Computed properties of Au2Ag5PdIn2 (Pm)

Au2Ag5PdIn2 was derived from AuAg3In (R3m; itself made from Ag4In by substitution) by replacing 16.7% of the Ag by Pd in an ordered pattern.

Method
Quantum ESPRESSO relaxed the cell in PBEsol, with GBRV 1.5 ultrasoft PBEsol pseudopotentials, cutoffs of 50 Ry for the orbitals and 400 Ry for the density, and Gaussian smearing of 0.1 eV. A copy was also relaxed with the machine-learned potential SevenNet-l3i5.

Computing times, on virtual CPUs of a shared server
Method | k-points | One run
PBEsol (Quantum ESPRESSO) | 11×6×3 | 6.4 min on 16 CPUs
LAK (VASP) | 11×6×3 | not given
SevenNet-l3i5 | n/a | under 1 s on 1 CPU
One run is the wall time to compute the 10-atom cell from scratch, at fixed geometry with those k-points, plus any analysis of its bands, orbitals and charges, which differs between methods.

The density of states is a broadened average over interpolated bands, and can be 20% or more from the value at the Fermi level itself. The k-mesh alone changes the proportions of a cell here by 2.4%, so axial ratios and single lattice constants are uncertain by about that much.

Properties
Method | Formation energy (eV/atom) | Volume per atom (Å³) | Bulk modulus (GPa) | Density of states within 0.4 eV of E_F (states/eV per atom)
PBEsol | −0.036 | 17.52 | n/a | 0.30
SevenNet-l3i5 | −0.038 | 18.89 | 84 | n/a

It has no band gap in PBEsol.

Stability
At 0 K, SevenNet-l3i5 finds no imaginary vibration in a supercell of 80 atoms. Its PBEsol energy of mixing from AuAg3In and AuPd3In in the R3m structure is −21 meV/atom.

Structure
The crystal is monoclinic (Pm). Its primitive cell in extended XYZ format, in Å:
10
Lattice="-1.4883 2.5778 0 4.4184 2.551 -0.0184 -1.4388 -0.8307 -11.53" pbc="T T T"
Pd -1.432 0.892 -9.261
Ag 1.509 0.871 -9.13
Ag -0.005 -0.003 -6.962
Ag 1.512 2.592 -6.929
Ag 2.945 3.419 -2.357
Ag 1.458 0.842 -2.372
In 2.981 1.721 -11.448
In 0.02 1.73 -11.504
Au 2.959 1.709 -4.643
Au -0.002 1.718 -4.675